Relaxed structures: Ru6Ga5Al

One point defect at a time was put into Ru6Ga5Al: Al-on-Ga antisite (site 1 of 3); Ga vacancy (site 2 of 3); Ru vacancy (next to 8 Ga). The perfect cell has 24 atoms. Its lattice was held, and the atoms relaxed.

A neutral Al-on-Ga antisite (site 1 of 3) in Ru6Ga5Al (Pmmm), 24-atom cell, relaxed in PBE:
24
Lattice="6.0436 0 0 0 -6.0472 0 -3.0218 0 -9.0699" pbc="T T T"
Ga 0 -3.024 -9.067
Ga 3.022 -3.024 -9.065
Ru -1.512 -4.535 -7.562
Ru 1.512 -4.535 -7.562
Ru -1.512 -1.512 -7.562
Ru 1.512 -1.512 -7.562
Ga 0 0 -6.069
Ga 0 -3.024 -6.045
Ga 3.022 -3.024 -6.036
Ga 3.022 0 -6.049
Ru -1.507 -4.546 -4.533
Ru 1.507 -4.546 -4.533
Ru -1.507 -1.501 -4.533
Ru 1.507 -1.501 -4.533
Ga 0 -3.024 -3.031
Ga 3.022 -3.024 -3.035
Ga 0 0 -2.998
Al 3.022 0 -3.002
Ru 1.511 -4.528 -1.51
Ru 4.532 -4.528 -1.51
Ru 1.511 -1.52 -1.51
Ru 4.532 -1.52 -1.51
Al 0 0 -0.004
Al 3.022 0 -0.017

A neutral Ga vacancy (site 2 of 3) in Ru6Ga5Al (Pmmm), 24-atom cell, relaxed in PBE:
23
Lattice="6.0436 0 0 0 -6.0472 0 -3.0218 0 -9.0699" pbc="T T T"
Ga 3.022 -3.024 -9.05
Ru -1.506 -4.546 -7.564
Ru 1.506 -4.546 -7.564
Ru -1.506 -1.502 -7.564
Ru 1.506 -1.502 -7.564
Ga 3.022 0 -6.068
Ga 0 -3.024 -6.042
Ga 3.022 -3.024 -6.002
Ga 0 0 -6.002
Ru 1.531 -4.533 -4.515
Ru 4.512 -4.533 -4.515
Ru 1.531 -1.514 -4.515
Ru 4.512 -1.514 -4.515
Ga 0 -3.024 -3.044
Ga 0 0 -2.999
Ga 3.022 0 -2.992
Ru 1.522 -4.503 -1.527
Ru 4.521 -4.503 -1.527
Ru 1.522 -1.544 -1.527
Ru 4.521 -1.544 -1.527
Al 0 0 -0.064
Ga 3.022 -3.024 -0.032
Al 3.022 0 -0.016

A neutral Ru vacancy (next to 8 Ga) in Ru6Ga5Al (Pmmm), 24-atom cell, relaxed in PBE:
{"group": "Cmm2", "cell": {"a": 6.044, "b": 18.14, "c": 6.047}, "sites": [["Al", "4c", 0.25, 0.25, 0.9998], ["Ga", "4c", 0.25, 0.25, 0.4998], ["Ga", "8f", 0.2465, 0.0813, 0.497], ["Ga", "8f", 0.247, 0.0833, 0.0029], ["Ru", "2a", 0, 0, 0.7532], ["Ru", "2b", 0, 0.5, 0.2485], ["Ru", "2b", 0, 0.5, 0.7524], ["Ru", "4e", 0, 0.1655, 0.749], ["Ru", "4e", 0, 0.1665, 0.2512], ["Ru", "4e", 0, 0.3331, 0.7487], ["Ru", "4e", 0, 0.3359, 0.2508]]}
